Monoclinic Na2InFeO4 from first principles

This crystal was built from Na2TlFeO4 (P2/m) by replacing Tl by In.

Structure relaxed by r2SCAN in the program VASP. Also run on that structure: the hybrid HSE06 (VASP). Relaxed separately: PBEsol (VASP) and the machine-learned potential MACE-MPA-0.

Computing times, on virtual CPUs of a shared AMD EPYC server
Method | k-points | One run
r2SCAN (VASP) | 5×5×5 | not given
PBEsol (VASP) | 5×5×5 | not given
HSE06 (VASP) | 3×3×3 | not given
MACE-MPA-0 | n/a | under 1 s on 1 CPU
PBEsol+DMFT (w2dynamics) | 12×6×6 | 7 min on 8 CPUs
One run is the wall time to compute the 16-atom cell from scratch, at fixed geometry with those k-points, plus any analysis of its bands, orbitals and charges, which differs between methods. DMFT's k-points and times are for primitive cells, which can have fewer atoms, and one run covers its bands and all the iterations of its loop.

Bulk Na2InFeO4 was computed with one antiparallel order, which can lower its symmetry. At its relaxed geometry under PBEsol, the parallel order ends about 80 meV per magnetic atom higher, and no other order was tried.

data_Na2InFeO4
_symmetry_space_group_name_H-M 'P2/m'
_symmetry_Int_Tables_number 10
_cell_length_a 5.431
_cell_length_b 3.147
_cell_length_c 5.667
_cell_angle_alpha 90
_cell_angle_beta 108.67
_cell_angle_gamma 90
loop_
_atom_site_label
_atom_site_fract_x
_atom_site_fract_y
_atom_site_fract_z
O1 0.2531 0 0.7107
O2 0.2782 0.5 0.2937
Na1 0 0 0
Na2 0.5 0.5 0
Fe1 0.5 0 0.5
In1 0 0.5 0.5

Na has 6 O at 2.35 to 2.45 Å; In has 6 O at 2.18 to 2.19 Å; Fe has 6 O at 2.06 to 2.10 Å.

At 0 K, MACE-MPA-0 finds no imaginary vibration at the zone centre.

Property | Method and value
Band gap (eV) | r2SCAN gives 1.59, HSE06 gives 3.45, PBEsol gives 0.54
Formation energy (eV/atom) | r2SCAN gives −1.813, PBEsol gives −1.538
Volume per atom (Å³) | r2SCAN gives 11.47, PBEsol gives 11.52, MACE-MPA-0 gives 12.10
Bulk modulus (GPa) | MACE-MPA-0 gives 99

In r2SCAN the gap is direct; the valence edge is mainly O p and Fe d; the conduction edge is mainly Fe d. Dynamical mean-field theory (PBEsol+DMFT in w2dynamics; U = 7.2 eV and J = 0.82 eV on Fe d; a static U of 8 eV on O p) describes the paramagnet at 600 K. Such results depend on U and J, and a gap is typically 0.6 eV off. The paramagnet is an insulator, whose states are 54% Fe d just below the gap and 48% just above. It has a gap of about 3.2 eV and unscreened d moments of up to 4.7 μB.